Relaxed structures: In4NP2As

In In4NP2As, every In atom was replaced by B or Ga. Each began in the structure of In4NP2As, and the atoms and the lattice relaxed within its symmetry.

In4NP2As (P3m1), relaxed in optPBE-vdW (VASP):
{"group": "P3m1", "cell": {"a": 4.105, "c": 13.579}, "sites": [["As", "1c", "2/3", "1/3", 0.1721], ["In", "1a", 0, 0, 0.2524], ["In", "1a", 0, 0, 0.7721], ["In", "1c", "2/3", "1/3", 0.512], ["In", "1c", "2/3", "1/3", 0.9726], ["N", "1a", 0, 0, 0.9344], ["P", "1a", 0, 0, 0.4424], ["P", "1c", "2/3", "1/3", 0.702]]}

In4NP2As (P3m1), relaxed in SCAN (VASP):
{"group": "P3m1", "cell": {"a": 4.041, "c": 13.301}, "sites": [["As", "1c", "2/3", "1/3", 0.1724], ["In", "1a", 0, 0, 0.2504], ["In", "1a", 0, 0, 0.7729], ["In", "1c", "2/3", "1/3", 0.5108], ["In", "1c", "2/3", "1/3", 0.9746], ["N", "1a", 0, 0, 0.9358], ["P", "1a", 0, 0, 0.4411], ["P", "1c", "2/3", "1/3", 0.702]]}

In4NP2As (P3m1), relaxed in WC (SIESTA):
{"group": "P3m1", "cell": {"a": 4.058, "c": 13.419}, "sites": [["As", "1c", "2/3", "1/3", 0.1716], ["In", "1a", 0, 0, 0.2519], ["In", "1a", 0, 0, 0.7727], ["In", "1c", "2/3", "1/3", 0.5118], ["In", "1c", "2/3", "1/3", 0.9725], ["N", "1a", 0, 0, 0.9356], ["P", "1a", 0, 0, 0.4419], ["P", "1c", "2/3", "1/3", 0.702]]}

B4NP2As (P3m1), unstable to distortion according to a learned potential, relaxed in optPBE-vdW (VASP):
{"group": "P3m1", "cell": {"a": 3.136, "c": 10.364}, "sites": [["As", "1c", "2/3", "1/3", 0.1776], ["B", "1a", 0, 0, 0.2544], ["B", "1a", 0, 0, 0.771], ["B", "1c", "2/3", "1/3", 0.5093], ["B", "1c", "2/3", "1/3", 0.9766], ["N", "1a", 0, 0, 0.9271], ["P", "1a", 0, 0, 0.4436], ["P", "1c", "2/3", "1/3", 0.7004]]}

B4NP2As (P3m1), unstable to distortion according to a learned potential, relaxed in SCAN (VASP):
{"group": "P3m1", "cell": {"a": 3.105, "c": 10.269}, "sites": [["As", "1c", "2/3", "1/3", 0.1776], ["B", "1a", 0, 0, 0.2539], ["B", "1a", 0, 0, 0.771], ["B", "1c", "2/3", "1/3", 0.509], ["B", "1c", "2/3", "1/3", 0.9771], ["N", "1a", 0, 0, 0.9276], ["P", "1a", 0, 0, 0.4435], ["P", "1c", "2/3", "1/3", 0.7003]]}

B4NP2As (P3m1), unstable to distortion according to a learned potential, relaxed in WC (SIESTA):
{"group": "P3m1", "cell": {"a": 3.119, "c": 10.335}, "sites": [["As", "1c", "2/3", "1/3", 0.1764], ["B", "1a", 0, 0, 0.2537], ["B", "1a", 0, 0, 0.7725], ["B", "1c", "2/3", "1/3", 0.5098], ["B", "1c", "2/3", "1/3", 0.9755], ["N", "1a", 0, 0, 0.9283], ["P", "1a", 0, 0, 0.4431], ["P", "1c", "2/3", "1/3", 0.7007]]}

Ga4NP2As (P3m1), relaxed in optPBE-vdW (VASP):
{"group": "P3m1", "cell": {"a": 3.79, "c": 12.495}, "sites": [["As", "1c", "2/3", "1/3", 0.1734], ["Ga", "1a", 0, 0, 0.2524], ["Ga", "1a", 0, 0, 0.7726], ["Ga", "1c", "2/3", "1/3", 0.5115], ["Ga", "1c", "2/3", "1/3", 0.9729], ["N", "1a", 0, 0, 0.9318], ["P", "1a", 0, 0, 0.443], ["P", "1c", "2/3", "1/3", 0.7024]]}

Ga4NP2As (P3m1), relaxed in SCAN (VASP):
{"group": "P3m1", "cell": {"a": 3.731, "c": 12.287}, "sites": [["As", "1c", "2/3", "1/3", 0.1727], ["Ga", "1a", 0, 0, 0.2507], ["Ga", "1a", 0, 0, 0.7735], ["Ga", "1c", "2/3", "1/3", 0.5119], ["Ga", "1c", "2/3", "1/3", 0.9731], ["N", "1a", 0, 0, 0.9329], ["P", "1a", 0, 0, 0.4421], ["P", "1c", "2/3", "1/3", 0.7031]]}

Ga4NP2As (P3m1), relaxed in WC (SIESTA):
{"group": "P3m1", "cell": {"a": 3.75, "c": 12.373}, "sites": [["As", "1c", "2/3", "1/3", 0.1723], ["Ga", "1a", 0, 0, 0.2521], ["Ga", "1a", 0, 0, 0.7734], ["Ga", "1c", "2/3", "1/3", 0.5117], ["Ga", "1c", "2/3", "1/3", 0.9721], ["N", "1a", 0, 0, 0.9332], ["P", "1a", 0, 0, 0.4426], ["P", "1c", "2/3", "1/3", 0.7026]]}
